Relaxed structures: ZrTaIr2Si2

In ZrTaIr2Si2, one Ta atom in 4 was replaced by Sc, Nb or Mo. All runs used one cell of 24 atoms, in which the atoms and the lattice relaxed.

Sc substituting for Ta in ZrTaIr2Si2 (P21/m), 1 in 4, relaxed in r2SCAN:
24
Lattice="6.4746 -3.9062 0.0158 -6.4746 -3.9062 -0.0158 -0.0181 -3.9062 -7.3398" pbc="T T T"
Ir 1.009 -4.883 -6.91
Ir 0.915 -8.789 -6.794
Si -1.495 -4.883 -6.504
Si -1.519 -8.789 -6.445
Ta -3.381 -6.745 -6.065
Ta 3.094 -6.926 -6.049
Zr -0.143 -6.809 -4.996
Zr -0.143 -2.957 -4.996
Si 1.823 -4.883 -4.625
Si 1.817 -8.789 -4.53
Ir -2.257 -4.883 -4.17
Ir 4.177 -4.883 -4.141
Ir -4.214 -6.86 -3.226
Ir 2.26 -6.811 -3.21
Si -1.819 -6.859 -2.771
Si -1.819 -2.906 -2.771
Zr 0.112 -8.789 -2.311
Zr 0.14 -4.883 -2.346
Sc -3.122 -4.883 -1.358
Ta 3.349 -4.883 -1.253
Si 1.492 -6.788 -0.849
Si 1.492 -2.977 -0.849
Ir -0.992 -6.833 -0.455
Ir -0.992 -2.933 -0.455

Sc substituting for Ta in ZrTaIr2Si2 (P21/m), 1 in 4, relaxed in PBEsol:
24
Lattice="6.4329 -3.8903 0.0141 -6.4329 -3.8903 -0.0141 -0.016 -3.8903 -7.3164" pbc="T T T"
Ir 0.998 -4.863 -6.889
Ir 0.92 -8.753 -6.794
Si -1.486 -4.863 -6.464
Si -1.517 -8.753 -6.428
Ta 3.074 -6.881 -6.025
Ta -3.359 -6.735 -6.039
Zr -0.146 -6.797 -4.979
Zr -0.146 -2.929 -4.979
Si 1.797 -4.863 -4.61
Si 1.794 -8.753 -4.523
Ir -2.246 -4.863 -4.146
Ir 4.154 -4.863 -4.117
Ir -4.185 -6.835 -3.218
Ir 2.248 -6.781 -3.204
Si -1.798 -6.824 -2.754
Si -1.798 -2.901 -2.754
Zr 0.116 -8.753 -2.315
Zr 0.141 -4.863 -2.338
Sc -3.099 -4.863 -1.348
Ta 3.339 -4.863 -1.257
Si 1.487 -6.768 -0.858
Si 1.487 -2.958 -0.858
Ir -0.983 -6.808 -0.45
Ir -0.983 -2.917 -0.45

Nb substituting for Ta in ZrTaIr2Si2 (P21/m), 1 in 4, relaxed in r2SCAN:
24
Lattice="6.4867 -3.8736 0.0214 -6.4867 -3.8736 -0.0214 -0.0245 -3.8736 -7.3255" pbc="T T T"
Ir 0.946 -8.716 -6.85
Ir 0.939 -4.842 -6.834
Si -1.548 -8.716 -6.481
Si -1.543 -4.842 -6.465
Ta -3.395 -6.772 -6.067
Ta 3.091 -6.785 -6.045
Zr -0.16 -6.79 -4.995
Zr -0.16 -2.894 -4.995
Si 1.802 -8.716 -4.567
Si 1.806 -4.842 -4.577
Ir -2.302 -4.842 -4.136
Ir 4.187 -4.842 -4.118
Ir -4.213 -6.787 -3.222
Ir 2.274 -6.771 -3.201
Si -1.832 -6.779 -2.748
Si -1.832 -2.905 -2.748
Zr 0.133 -8.716 -2.328
Zr 0.133 -4.842 -2.324
Nb -3.119 -4.842 -1.279
Ta 3.373 -4.842 -1.258
Si 1.521 -6.783 -0.858
Si 1.521 -2.9 -0.858
Ir -0.959 -6.785 -0.474
Ir -0.959 -2.899 -0.474

Nb substituting for Ta in ZrTaIr2Si2 (P21/m), 1 in 4, relaxed in PBEsol:
24
Lattice="6.4442 -3.8603 0.0201 -6.4442 -3.8603 -0.0201 -0.023 -3.8603 -7.3029" pbc="T T T"
Ir 0.945 -8.686 -6.839
Ir 0.938 -4.825 -6.824
Si -1.535 -8.686 -6.452
Si -1.531 -4.825 -6.436
Ta -3.378 -6.751 -6.044
Ta 3.067 -6.76 -6.024
Zr -0.16 -6.764 -4.974
Zr -0.16 -2.886 -4.974
Si 1.781 -8.686 -4.558
Si 1.781 -4.825 -4.564
Ir -2.287 -4.825 -4.117
Ir 4.16 -4.825 -4.1
Ir -4.184 -6.762 -3.216
Ir 2.26 -6.749 -3.196
Si -1.809 -6.754 -2.735
Si -1.809 -2.896 -2.735
Zr 0.135 -8.686 -2.327
Zr 0.134 -4.825 -2.323
Nb -3.092 -4.825 -1.279
Ta 3.357 -4.825 -1.259
Si 1.511 -6.761 -0.865
Si 1.511 -2.89 -0.865
Ir -0.956 -6.762 -0.463
Ir -0.956 -2.889 -0.463

Mo substituting for Ta in ZrTaIr2Si2 (P21/m), 1 in 4, relaxed in r2SCAN:
24
Lattice="6.4625 -3.8723 0.0285 -6.4625 -3.8723 -0.0285 -0.0325 -3.8723 -7.3091" pbc="T T T"
Ir 0.942 -8.713 -6.851
Ir 0.94 -4.84 -6.809
Si -1.568 -8.713 -6.515
Si -1.545 -4.84 -6.444
Ta -3.395 -6.77 -6.059
Ta 3.068 -6.783 -6.031
Zr -0.176 -6.791 -4.978
Zr -0.176 -2.89 -4.978
Si 1.781 -8.713 -4.57
Si 1.778 -4.84 -4.54
Ir -2.309 -4.84 -4.111
Ir 4.171 -4.84 -4.127
Ir -4.199 -6.773 -3.226
Ir 2.264 -6.78 -3.197
Si -1.843 -6.771 -2.722
Si -1.843 -2.91 -2.722
Zr 0.141 -8.713 -2.324
Zr 0.118 -4.84 -2.308
Mo -3.095 -4.84 -1.267
Ta 3.37 -4.84 -1.254
Si 1.537 -6.802 -0.869
Si 1.537 -2.879 -0.869
Ir -0.944 -6.792 -0.47
Ir -0.944 -2.889 -0.47

Mo substituting for Ta in ZrTaIr2Si2 (P21/m), 1 in 4, relaxed in PBEsol:
24
Lattice="6.4231 -3.8586 0.0255 -6.4231 -3.8586 -0.0255 -0.0291 -3.8586 -7.2867" pbc="T T T"
Ir 0.941 -8.682 -6.84
Ir 0.938 -4.823 -6.798
Si -1.554 -8.682 -6.483
Si -1.534 -4.823 -6.415
Ta 3.048 -6.755 -6.009
Ta -3.376 -6.75 -6.035
Zr -0.173 -6.766 -4.956
Zr -0.173 -2.881 -4.956
Si 1.761 -8.682 -4.563
Si 1.755 -4.823 -4.529
Ir -2.295 -4.823 -4.092
Ir 4.144 -4.823 -4.109
Ir 2.255 -6.758 -3.191
Ir -4.169 -6.747 -3.217
Si -1.816 -6.747 -2.712
Si -1.816 -2.899 -2.712
Zr 0.143 -8.682 -2.324
Zr 0.12 -4.823 -2.308
Mo -3.072 -4.823 -1.27
Ta 3.353 -4.823 -1.258
Si 1.529 -6.779 -0.873
Si 1.529 -2.868 -0.873
Ir -0.943 -6.767 -0.46
Ir -0.943 -2.88 -0.46
